Relaxed structures: MgCdZnTe3

In MgCdZnTe3, every Te atom was replaced by S or Se. Each began in the structure of MgCdZnTe3, and the atoms and the lattice relaxed within its symmetry.

MgCdZnTe3 (P3m1), relaxed in WC (GPAW):
{"group": "P3m1", "cell": {"a": 4.466, "c": 10.991}, "sites": [["Cd", "1b", "1/3", "2/3", 0.3368], ["Mg", "1a", 0, 0, 0.9936], ["Te", "1a", 0, 0, 0.7392], ["Te", "1b", "1/3", "2/3", 0.0827], ["Te", "1c", "2/3", "1/3", 0.4295], ["Zn", "1c", "2/3", "1/3", 0.6681]]}

MgCdZnTe3 (P3m1), relaxed in r2SCAN (VASP):
{"group": "P3m1", "cell": {"a": 4.508, "c": 11.084}, "sites": [["Cd", "1b", "1/3", "2/3", 0.3358], ["Mg", "1a", 0, 0, 0.9941], ["Te", "1a", 0, 0, 0.7411], ["Te", "1b", "1/3", "2/3", 0.0803], ["Te", "1c", "2/3", "1/3", 0.43], ["Zn", "1c", "2/3", "1/3", 0.6687]]}

MgCdZnS3 (P3m1), relaxed in PBEsol (VASP):
{"group": "P3m1", "cell": {"a": 3.964, "c": 9.753}, "sites": [["Cd", "1b", "1/3", "2/3", 0.3342], ["Mg", "1a", 0, 0, 0.9928], ["S", "1a", 0, 0, 0.7417], ["S", "1b", "1/3", "2/3", 0.0764], ["S", "1c", "2/3", "1/3", 0.4339], ["Zn", "1c", "2/3", "1/3", 0.6711]]}

MgCdZnS3 (P3m1), relaxed in WC (GPAW):
{"group": "P3m1", "cell": {"a": 3.961, "c": 9.747}, "sites": [["Cd", "1b", "1/3", "2/3", 0.3345], ["Mg", "1a", 0, 0, 0.9929], ["S", "1a", 0, 0, 0.7413], ["S", "1b", "1/3", "2/3", 0.0771], ["S", "1c", "2/3", "1/3", 0.4335], ["Zn", "1c", "2/3", "1/3", 0.6707]]}

MgCdZnSe3 (P3m1), relaxed in PBEsol (VASP):
{"group": "P3m1", "cell": {"a": 4.16, "c": 10.227}, "sites": [["Cd", "1b", "1/3", "2/3", 0.3346], ["Mg", "1a", 0, 0, 0.9935], ["Se", "1a", 0, 0, 0.7414], ["Se", "1b", "1/3", "2/3", 0.0778], ["Se", "1c", "2/3", "1/3", 0.4322], ["Zn", "1c", "2/3", "1/3", 0.6705]]}

MgCdZnSe3 (P3m1), relaxed in WC (GPAW):
{"group": "P3m1", "cell": {"a": 4.157, "c": 10.218}, "sites": [["Cd", "1b", "1/3", "2/3", 0.3349], ["Mg", "1a", 0, 0, 0.9935], ["Se", "1a", 0, 0, 0.741], ["Se", "1b", "1/3", "2/3", 0.0785], ["Se", "1c", "2/3", "1/3", 0.4319], ["Zn", "1c", "2/3", "1/3", 0.6702]]}
